Relaxed structures: BaSn2O3

One point defect at a time was put into BaSn2O3: Ba vacancy (4-fold site); Sn interstitial. The perfect cell has 36 atoms. Its lattice was held, and the atoms relaxed.

BaSn2O3 (C2), relaxed in PBEsol:
{"group": "C2", "cell": {"a": 10.631, "b": 5.803, "c": 8.078, "beta": 92.23}, "sites": [["Ba", "2a", 0, 0.0013, 0], ["Ba", "2b", 0, 0.9946, 0.5], ["O", "4c", 0.137, 0.8503, 0.7573], ["O", "4c", 0.1394, 0.1283, 0.2654], ["O", "4c", 0.1618, 0.3694, 0.9536], ["Sn", "4c", 0.1757, 0.4989, 0.7192], ["Sn", "4c", 0.1783, 0.4728, 0.1984]]}

BaSn2O3 (started in C2), relaxed in r2SCAN:
36
Lattice="5.0121 -2.9259 8.1831 -0.3517 5.8517 8.1426 -5.3638 -8.7776 -0.0405" pbc="T T T"
Sn -3.523 -6.034 1.59
O -3.953 -8.029 2.111
Sn -1.997 -2.924 2.243
Ba -0.176 -0.044 4.071
Sn -3.718 -5.85 5.859
Sn 1.645 -2.924 5.899
O -1.763 -5.103 5.991
O 3.601 -2.177 6.032
O -1.763 0.749 5.991
O -4.134 -3.812 6.149
O 1.23 -0.886 6.19
Sn -2.192 -8.96 6.513
Sn -2.192 -3.108 6.513
O 1.411 -3.651 7.791
O -3.953 -0.725 7.751
O 1.411 2.201 7.791
Ba -0.352 -5.856 8.143
Ba -0.352 -0.004 8.143
Ba -0.352 5.848 8.143
O -2.115 -3.651 8.494
O 3.249 -0.725 8.535
O -2.115 2.201 8.494
Sn 1.489 -3.109 9.773
Sn 1.489 2.743 9.773
O -1.933 -6.738 10.096
O 3.431 -3.812 10.136
O -1.933 -0.886 10.096
O 1.06 -5.103 10.294
O 1.06 0.748 10.294
Sn -2.348 -2.924 10.386
Sn 3.015 0.002 10.426
Ba -0.528 -5.896 12.214
Ba -0.528 -0.044 12.214
Sn 1.294 -2.924 14.042
O 0.878 -0.886 14.332
Sn 2.82 -0.182 14.696

A neutral Ba vacancy (4-fold site) in BaSn2O3 (C2), 36-atom cell, relaxed in PBEsol:
35
Lattice="4.9534 -2.9016 8.1016 -0.3621 5.8032 8.0704 -5.3155 -8.7048 -0.0312" pbc="T T T"
Sn -3.459 -5.956 1.495
O -1.45 -0.955 1.92
O -3.965 -7.974 1.997
Sn -1.972 -2.961 2.354
Ba -0.216 0.073 3.95
Ba -0.185 -5.841 4.132
O 3.45 -2.238 5.802
Sn -2.202 -8.95 5.926
Sn 1.535 -2.95 5.853
O -1.707 0.771 5.922
Sn -3.799 -5.767 6.002
O 1.123 -0.871 5.953
O -1.775 -5.186 6.086
O -4.049 -3.769 6.32
Sn -2.124 -3.129 6.484
O -3.699 -0.848 7.624
O 1.39 -3.43 7.828
Ba -0.472 -11.512 7.876
O -1.819 -8.947 7.942
O 0.913 2.355 7.905
Ba -0.402 -0.13 8.072
Ba -0.297 -5.804 8.257
O -1.756 -3.463 8.505
O -2.275 1.91 8.571
O -2.022 -6.648 9.896
Sn 1.527 -3.131 9.858
Sn 1.353 2.651 9.895
Sn 3.086 0.036 9.977
O -1.928 -0.894 10.171
O 1.048 0.591 10.211
O 1.106 -5.077 10.274
Sn -2.424 -2.917 10.323
Sn 1.291 -2.906 13.867
O 0.825 -0.894 14.262
Sn 2.771 -0.21 14.749

A neutral Ba vacancy (4-fold site) in BaSn2O3 (C2), 36-atom cell, relaxed in r2SCAN:
35
Lattice="5.0121 -2.9259 8.1831 -0.3517 5.8517 8.1426 -5.3638 -8.7776 -0.0405" pbc="T T T"
Sn -3.482 -6.044 1.561
O -1.498 -0.943 1.919
O -3.963 -8.048 2.034
Sn -1.974 -2.972 2.305
Ba -0.222 0.052 3.987
Ba -0.166 -5.898 4.153
O 3.474 -2.247 5.931
Sn -2.224 -9.038 6.037
Sn -3.791 -5.809 6.025
Sn 1.567 -2.961 5.956
O 1.163 -0.883 5.999
O -1.741 0.749 5.991
O -1.775 -5.213 6.123
O -4.051 -3.825 6.385
Sn -2.133 -3.181 6.549
O -3.785 -0.782 7.741
O 1.347 -3.343 7.939
O 1.041 2.344 7.933
O -1.912 -9.046 8.055
Ba -0.359 -0.133 8.134
Ba -0.293 -5.868 8.318
O -1.843 -3.528 8.569
O -2.216 2.012 8.588
Sn 1.41 2.678 9.92
O -2.028 -6.721 9.964
Sn 1.54 -3.172 9.966
Sn 3.101 0.049 10.095
O -1.927 -0.925 10.225
O 1.159 -5.132 10.305
O 1.08 0.636 10.285
Sn -2.409 -2.945 10.401
Sn 1.315 -2.937 14.049
O 0.878 -0.918 14.391
Sn 2.824 -0.24 14.828
Ba -0.791 -5.763 16.105

A neutral Sn interstitial in BaSn2O3 (C2), 36-atom cell, relaxed in PBEsol:
37
Lattice="4.9534 -2.9016 8.1016 -0.3621 5.8032 8.0704 -5.3155 -8.7048 -0.0312" pbc="T T T"
Sn -3.1 -5.673 0.711
Sn -2.002 -2.991 2.338
O -3.889 -7.829 2.476
Sn -4.194 -5.816 3.242
Ba -0.264 -0.27 4.042
Ba -0.411 -5.85 4.06
Sn 1.606 -3.061 5.935
O -1.742 0.724 5.889
O -4.093 -3.8 5.968
O 1.266 -0.972 6.001
Sn -3.717 -5.84 6.164
O -1.758 -5.142 6.179
Sn -2.078 -8.99 6.256
O 3.551 -2.361 6.408
Sn -2.159 -3.056 6.497
O -3.845 -1.038 7.146
O 1.026 -3.75 7.765
Ba 0.068 0.211 8.017
O 0.848 2.805 8.142
Ba -0.527 -5.97 8.233
Ba -5.35 -3.176 8.177
O 2.935 0.212 8.236
O -2.355 1.922 8.431
O -2.533 -3.606 8.464
O -1.778 -0.837 9.477
Sn 1.373 -3.166 9.718
O 3.351 -3.888 9.924
Sn 1.321 2.863 10.198
O -2.046 -6.589 10.345
O 0.993 -5.192 10.316
Sn -2.243 -2.712 10.259
Sn 2.893 0.005 10.305
O 0.882 0.851 10.425
Ba -0.646 -5.676 12.273
Sn 1.296 -2.878 13.486
O 0.745 -0.98 14.163
Sn 2.684 -0.223 14.543
